Crystal record: LiK2F6 (P-62m)

LiK2F6 was derived from LiAg2F6 (P321) by replacing Ag by Cu, then replacing Cu by K.

Structure relaxed by r2SCAN in the program VASP.

Computing times, on virtual CPUs of a shared Intel Xeon server
Method | k-points | One run
r2SCAN (VASP) | 6×6×6 | 2.8 min on 2 CPUs
LAK (VASP) | 6×6×6 | 7.6 min on 1 CPU
One run is the wall time to compute the 9-atom cell from scratch, at fixed geometry with those k-points, plus any analysis of its bands, orbitals and charges, which differs between methods.

An atom moved by 0.8 Å as the cell relaxed, so its bonds may not be those that it was built with. The cell's proportions changed by 69% as it relaxed. A machine-learned potential finds that this structure, once disturbed, distorts and gains at least 147 meV per atom. The density of states is a broadened average over interpolated bands, and can be 20% or more from the value at the Fermi level itself. A review of the runs doubts the formation energy and density of states from r2SCAN (VASP) and LAK (VASP), as a missing or small moment may come from starting with too little spin, or none.

The crystal is hexagonal (P-62m). Its primitive cell in POSCAR format:
LiK2F6
1.0
6.5048 0 0
-3.2524 5.6334 0
0 0 3.3802
Li F K
1 6 2
Direct
0 0 0
0 0.6987 0
0 0.2364 0.5
0.2364 0 0.5
0.6987 0 0
0.3013 0.3013 0
0.7636 0.7636 0.5
0.6667 0.3333 0.5
0.3333 0.6667 0.5

Property | r2SCAN
Formation energy (eV/atom) | −1.728
Volume per atom (Å³) | 13.76
Density of states at E_F (states/eV per atom) | 1.81

It has no band gap in r2SCAN, and the states at the Fermi level are mainly F p. The machine-learned potential SevenNet-l3i5 has no result, as it relaxes the crystal to another structure.